Tetragonal ReNi4 from first principles

This crystal was derived from WNi4 (I4/m) by replacing W by Re.

The geometry is from PBEsol (VASP, 450 eV cutoff) under symmetry constraints. Values from the machine-learned potential MACE-MPA-0 follow a separate relaxation.

Computing times, on virtual CPUs of a shared server
Method | k-points | One run
PBEsol (VASP) | 11×11×11 | 2.3 min on 1 CPU
r2SCAN (VASP) | 11×11×11 | 4.6 min on 6 CPUs
MACE-MPA-0 | n/a | under 1 s on 1 CPU
One run is the wall time to compute the 5-atom cell from scratch, at fixed geometry with those k-points, plus any analysis of its bands, orbitals and charges, which differs between methods.

The density of states is a broadened average over interpolated bands, and can be 20% or more from the value at the Fermi level itself. The orbitals' densities at the program's own Fermi level add up to more than the PBEsol density of states. Two such values in three are over 10% too low, and some by half. The properties listed below are for a state with no moment on Ni.

Property | PBEsol | MACE-MPA-0
Formation energy (eV/atom) | −0.075 | −0.035
Volume per atom (Å³) | 11.07 | 11.69
Bulk modulus (GPa) | 275 | 256
Density of states at E_F (states/eV per atom) | 0.60 | n/a
Shear modulus (GPa) | 127 | 124
Debye temperature from elasticity (K) | 472 | 471
Highest phonon at Γ (cm⁻¹) | 285 | 263

It has no band gap in PBEsol, and the states at the Fermi level are mainly Ni d.

At 0 K, PBEsol finds no imaginary vibration at the zone centre.

The crystal is tetragonal (I4/m). Its primitive cell in JSON:
{"lattice_angstrom": [[-2.8033, 2.8033, 1.7608], [2.8033, -2.8033, 1.7608], [2.8033, 2.8033, -1.7608]], "species": ["Ni", "Ni", "Ni", "Ni", "Re"], "fractional": [[0.3981, 0.7981, 0.1962], [0.2019, 0.3981, 0.5999], [0.7981, 0.6019, 0.4001], [0.6019, 0.2019, 0.8038], [0.0, 0.0, 0.0]]}